Relaxed structures: TaNbO5

In TaNbO5, every Nb atom was replaced by V or Sb. Each began in the structure of TaNbO5, and the atoms and the lattice relaxed within its symmetry.

TaSbO5 (Pmc21), relaxed in PBEsol (VASP):
{"group": "Pmc2_1", "cell": {"a": 3.84, "b": 12.908, "c": 3.897}, "sites": [["O", "2a", 0, 0.0972, 0.4806], ["O", "2a", 0, 0.3985, 0.5065], ["O", "2b", 0.5, 0.0653, 0.9917], ["O", "2b", 0.5, 0.2492, 0.5083], ["O", "2b", 0.5, 0.4389, 0.0074], ["Sb", "2b", 0.5, 0.3978, 0.5077], ["Ta", "2b", 0.5, 0.1025, 0.4978]]}

TaVO5 (Pmc21), held on the lattice of TaNbO5, relaxed in PBEsol (VASP):
{"group": "Pmc2_1", "cell": {"a": 3.557, "b": 11.984, "c": 5.679}, "sites": [["O", "2a", 0, 0.1301, 0.282], ["O", "2a", 0, 0.3985, 0.6801], ["O", "2b", 0.5, 0.0247, 0.6694], ["O", "2b", 0.5, 0.2576, 0.522], ["O", "2b", 0.5, 0.4723, 0.3501], ["Ta", "2b", 0.5, 0.1077, 0.3992], ["V", "2b", 0.5, 0.4022, 0.5973]]}
